Relaxed structures: Cr3Ge

In Cr3Ge, every Cr atom was replaced by Ti or Fe. Each began in the structure of Cr3Ge, and the atoms and the lattice relaxed within its symmetry.

Cr3Ge (Pm-3n), relaxed in LDA (SIESTA):
{"group": "Pm-3n", "cell": {"a": 4.503}, "sites": [["Cr", "6c", 0, 0.5, 0.25], ["Ge", "2a", 0, 0, 0]]}

Ti3Ge (Pm-3n), relaxed in AM05 (VASP):
{"group": "Pm-3n", "cell": {"a": 4.986}, "sites": [["Ge", "2a", 0, 0, 0], ["Ti", "6c", 0, 0.5, 0.25]]}

Ti3Ge (Pm-3n), relaxed in mBEEF (VASP):
{"group": "Pm-3n", "cell": {"a": 5.013}, "sites": [["Ge", "2a", 0, 0, 0], ["Ti", "6c", 0, 0.5, 0.25]]}

Ti3Ge (Pm-3n), relaxed in LDA (SIESTA):
{"group": "Pm-3n", "cell": {"a": 4.946}, "sites": [["Ge", "2a", 0, 0, 0], ["Ti", "6c", 0, 0.5, 0.25]]}

Fe3Ge (Pm-3n), spin-polarized, relaxed in r2SCAN (VASP):
{"group": "Pm-3n", "cell": {"a": 4.624}, "sites": [["Fe", "6c", 0, 0.5, 0.25], ["Ge", "2a", 0, 0, 0]]}

Fe3Ge (Pm-3n), spin-polarized, relaxed in PBEsol (GPAW):
{"group": "Pm-3n", "cell": {"a": 4.558}, "sites": [["Fe", "6c", 0, 0.5, 0.25], ["Ge", "2a", 0, 0, 0]]}

Fe3Ge (Pm-3n), spin-polarized, relaxed in mBEEF (VASP):
{"group": "Pm-3n", "cell": {"a": 4.596}, "sites": [["Fe", "6c", 0, 0.5, 0.25], ["Ge", "2a", 0, 0, 0]]}
